Computed properties of ZnZrO3 (Pnma)

This crystal was built from CaZrO3 (Pnma) by replacing Ca by Zn.

We optimised the atoms and lattice with plane-wave r2SCAN in our DFT code, keeping the symmetry. We then ran G0W0@r2SCAN (VASP) on the result. For comparison we relaxed it with PBEsol (our DFT code).

Computing times, on virtual CPUs of a shared AMD EPYC server
Method | k-points | One run
r2SCAN (our DFT code) | 4×3×4 | 41 s on 1 CPU
PBEsol (our DFT code) | 4×3×4 | 27 s on 1 CPU
r2SCAN+D3(BJ)-ATM (our DFT code) | 4×3×4 | 22 s on 1 CPU
r2SCAN-L (VASP) | 4×3×4 | not given
HSE03 (our DFT code) | 2×2×2 | 53 s on 1 CPU
HSE06 (our DFT code) | 2×2×2 | 48 s on 1 CPU
G0W0@r2SCAN (VASP) | 3×2×3 | not given
evGW@r2SCAN (VASP) | 2×2×2 | not given
G0W0+BSE (VASP) | 4×3×4 | not given
One run is the wall time to compute the 20-atom cell from scratch, at fixed geometry with those k-points, plus any analysis of its bands, orbitals and charges, which differs between methods. The time of a method with +BSE in its name includes its semilocal bands and screening, but not the run whose gap it borrows.

The G0W0@r2SCAN gap is rough, as its basis and k-mesh aren't fully converged.

The crystal is orthorhombic (Pnma). Its primitive cell in extended XYZ format, in Å:
20
Lattice="5.407 0 0 0 7.9296 0 0 0 5.3444" pbc="T T T"
O 2.191 1.982 3.346
O 3.216 5.947 1.998
O 0.512 5.947 0.674
O 4.895 1.982 4.67
O 0.909 4.531 3.548
O 4.498 3.399 1.797
O 1.794 3.399 0.876
O 3.613 4.531 4.469
O 3.613 7.364 4.469
O 1.794 0.566 0.876
O 4.498 0.566 1.797
O 0.909 7.364 3.548
Zn 0.133 1.982 2.731
Zn 5.274 5.947 2.613
Zn 2.57 5.947 0.059
Zn 2.837 1.982 5.285
Zr 0 0 0
Zr 2.704 0 2.672
Zr 2.704 3.965 2.672
Zr 0 3.965 0

At 0 K, r2SCAN finds it unstable, with imaginary vibration at the zone centre (down to 54i cm⁻¹).

Property | r2SCAN | G0W0@r2SCAN | PBEsol
Band gap (eV) | 3.79 | 4.71 | 3.12
Formation energy (eV/atom) | −2.764 | n/a | −2.559
Volume per atom (Å³) | 11.46 | n/a | 11.34
Bulk modulus (GPa) | n/a | n/a | 184

In r2SCAN the gap is direct; the valence edge is mainly O p; the conduction edge is mainly Zn s and O s. evGW@r2SCAN tends to overestimate gaps. The self-consistent evGW@r2SCAN in the program VASP gives a band gap of 5.12 eV. The force field rigid-ion Morse disagrees on the bulk modulus, giving 117 GPa. Excitons were added by the Bethe-Salpeter equation (G0W0+BSE, in VASP), on r2SCAN bands moved rigidly to the gap of G0W0@r2SCAN. The equation's k-mesh and limited bands can put its refractive index 5% off, or 10% near the absorption edge. Too narrow a borrowed gap puts the excitons too low by as much, and an index too high. In G0W0+BSE, the mean refractive index at 589 nm is 2.24.